Relaxed structures: CdGeCl6

Sheets with different numbers of (0001) layers were taken from layered CdGeCl6, stacked as in the bulk. Indices refer to the conventional cell of the ordered crystal (R3). Each sheet stands free in vacuum, and its atoms and in-plane lattice relaxed.

A sheet of CdGeCl6 (R3), 1 layer, relaxed in PBE+D3(BJ) (VASP):
8
Lattice="6.3734 0 0 -3.1867 5.5196 0 0 0 15.744" pbc="T T F"
Cl -0.945 2.052 6.488
Cl 1.882 3.676 6.488
Cl -0.938 5.312 6.488
Cd 3.187 1.84 7.865
Ge 0 3.68 7.865
Cl 0.945 2.052 9.242
Cl -1.882 3.676 9.242
Cl 0.938 5.312 9.242

A sheet of CdGeCl6 (R3), 2 layers, relaxed in PBE+D3(BJ) (VASP):
16
Lattice="6.3681 0 0 -3.184 5.5149 0 0 0 21.5105" pbc="T T F"
Cl -0.942 2.045 6.464
Cl 1.884 3.676 6.464
Cl -0.942 5.308 6.464
Cd 3.184 1.838 7.849
Ge 0 3.677 7.836
Cl 0.946 2.052 9.218
Cl -1.88 3.67 9.218
Cl 0.934 5.308 9.218
Cl 1.881 0.034 12.287
Cl 5.398 1.612 12.287
Cl 2.273 3.869 12.287
Cd 0 3.677 13.598
Ge 0 0 13.674
Cl 0.915 1.648 15.036
Cl -2.214 3.898 15.036
Cl 1.299 5.483 15.036
